Tetragonal Ti2WAl from first principles

The starting structure is a calculated one from the Open Quantum Materials Database.

The geometry is from r2SCAN (our DFT code, 500 eV cutoff) under symmetry constraints. Values from the hybrid HSE06 (our DFT code) follow a separate relaxation.

Computing times, on virtual CPUs of a shared AMD EPYC server
Method | k-points | One run
r2SCAN (our DFT code) | 12×12×7 | 27 s on 1 CPU
r2SCAN+rVV10 (our DFT code) | 12×12×7 | 13 s on 1 CPU
r2SCAN-L (VASP) | 12×12×7 | not given
HSE06 (our DFT code) | 10×10×6 | 25 s on 4 CPUs
PBEsol+DMFT (w2dynamics) | 16×16×10 | not given
One run is the wall time to compute the 4-atom cell from scratch, at fixed geometry with those k-points, plus any analysis of its bands, orbitals and charges, which differs between methods. DMFT's k-points and times are for primitive cells, which can have fewer atoms, and one run covers its bands and all the iterations of its loop.

The plasma energy is the unscreened one, from the bands' slopes on the Fermi surface, which was sampled on a fine grid of its own, and not on the k-mesh. It is not the plasmon's energy, which is shifted by transitions between bands. Among metals that have been measured, Drude fits to optical data mostly come within 10% of such values for simple and noble metals. They are up to about 40% lower for transition metals and their compounds, and lower still for strongly correlated ones. The mean over directions is a root mean square. Spin-orbit coupling can matter with W: in tests on metals with 5d elements, it lowered the plasma energy by 5% typically and 17% at most. The resistivity is only the part that phonons cause in a perfect, ordered crystal, by the Boltzmann equation with harmonic phonons and no thermal expansion. In tests, half of 74 compounds measured 1.1 to 2 times r2SCAN's value, or 1.2 to 2.1 times PBEsol's, in part from their defects. A quarter measured more, carbides often several times as much, and a few about a third less than was computed. Spin-orbit coupling is left out, and can matter with W: in tests with Ta, W, Re, Ir and Pt, leaving it out put the resistivity 4 to 36% low. The mean over directions is the inverse of the mean conductivity, and is near a polycrystal's value. HSE06 tends to make a metal's bands too wide and its moments too large, so a GGA is often nearer to measurement.

Property | Method and value
Formation energy (eV/atom) | r2SCAN gives −0.304, HSE06 gives −0.303
Volume per atom (Å³) | r2SCAN gives 16.10, HSE06 gives 16.05
Resistivity from phonons at 300 K (mean over directions), in μΩ cm | r2SCAN gives 25.2
Drude plasma energy (mean over directions), in eV | r2SCAN gives 4.12

It has no band gap in r2SCAN, and the states at the Fermi level are mainly Ti d and W d. It has none in HSE06 either. The force field EAM has no result, as it relaxes the crystal to another structure. Dynamical mean-field theory (PBEsol+DMFT in w2dynamics; U = 3.7 eV and J = 0.57 eV on Ti d) describes the paramagnet at 600 K. Such results depend on U and J. The paramagnet is a Fermi liquid. It has a mass enhancement of 1.1 and no large unscreened d moment.

At 0 K, r2SCAN finds no imaginary vibration in a supercell of 128 atoms.

The crystal is tetragonal (P4/mmm). Its primitive cell in extended XYZ format, in Å:
4
Lattice="3.2484 0 0 0 3.2484 0 0 0 6.1026" pbc="T T T"
Al 1.624 1.624 3.051
Ti 0 0 1.448
Ti 0 0 4.655
W 1.624 1.624 0